Relaxed structures: LiZn

In LiZn, every Zn atom was replaced by Al, Ga or Cd. Each began in the structure of LiZn, and the atoms and the lattice relaxed within its symmetry.

LiZn (Fd-3m), relaxed in PBEsol (VASP):
{"group": "Fd-3m", "origin": 2, "cell": {"a": 6.062}, "sites": [["Li", "8a", 0.125, 0.125, 0.125], ["Zn", "8b", 0.125, 0.125, 0.625]]}

LiCd (Fd-3m), relaxed in PBE (Quantum ESPRESSO):
{"group": "Fd-3m", "origin": 2, "cell": {"a": 6.686}, "sites": [["Cd", "8b", 0.125, 0.125, 0.625], ["Li", "8a", 0.125, 0.125, 0.125]]}

LiAl (Fd-3m), held on the lattice of LiZn, relaxed in PBEsol (VASP):
{"group": "Fd-3m", "origin": 2, "cell": {"a": 6.062}, "sites": [["Al", "8b", 0.125, 0.125, 0.625], ["Li", "8a", 0.125, 0.125, 0.125]]}

LiAl (Fd-3m), held on the lattice of LiZn, relaxed in PBE (Quantum ESPRESSO):
{"group": "Fd-3m", "origin": 2, "cell": {"a": 6.168}, "sites": [["Al", "8b", 0.125, 0.125, 0.625], ["Li", "8a", 0.125, 0.125, 0.125]]}
